Relaxed structures: Fe3Sn4

In Fe3Sn4, every Sn atom was replaced by Al, In or Pb. Each began in the structure of Fe3Sn4, and the atoms and the lattice relaxed within its symmetry.

Fe3Sn4 (C2/m), spin-polarized, relaxed in r2SCAN:
{"group": "C2/m", "cell": {"a": 12.494, "b": 4.205, "c": 5.344, "beta": 108.25}, "sites": [["Fe", "2a", 0, 0, 0], ["Fe", "4i", 0.2122, 0, 0.3618], ["Sn", "4i", 0.0647, 0.5, 0.3158], ["Sn", "4i", 0.1741, 0, 0.8247]]}

Fe3Al4 (C2/m), spin-polarized, relaxed in PBEsol:
{"group": "C2/m", "cell": {"a": 8.532, "b": 3.915, "c": 5.911, "beta": 111.34}, "sites": [["Al", "4i", 0.001, 0.5, 0.724], ["Al", "4i", 0.2333, 0, 0.8369], ["Fe", "2a", 0, 0, 0], ["Fe", "4i", 0.2266, 0, 0.3857]]}

Fe3Pb4 (C2/m), spin-polarized, relaxed in PBEsol:
{"group": "C2/m", "cell": {"a": 12.671, "b": 4.302, "c": 5.447, "beta": 108.84}, "sites": [["Fe", "2a", 0, 0, 0], ["Fe", "4i", 0.2107, 0, 0.3622], ["Pb", "4i", 0.0688, 0.5, 0.3072], ["Pb", "4i", 0.1687, 0, 0.8182]]}

Fe3Pb4 (C2/m), held on the lattice of Fe3Sn4, spin-polarized, relaxed in r2SCAN:
{"group": "C2/m", "cell": {"a": 12.496, "b": 4.205, "c": 5.344, "beta": 108.24}, "sites": [["Fe", "2a", 0, 0, 0], ["Fe", "4i", 0.212, 0, 0.3607], ["Pb", "4i", 0.0663, 0.5, 0.3126], ["Pb", "4i", 0.171, 0, 0.8195]]}

Fe3Pb4 (C2/m), held on the lattice of Fe3Sn4, spin-polarized, relaxed in PBEsol:
{"group": "C2/m", "cell": {"a": 12.217, "b": 4.12, "c": 5.245, "beta": 108.39}, "sites": [["Fe", "2a", 0, 0, 0], ["Fe", "4i", 0.2116, 0, 0.355], ["Pb", "4i", 0.0678, 0.5, 0.308], ["Pb", "4i", 0.1686, 0, 0.8147]]}
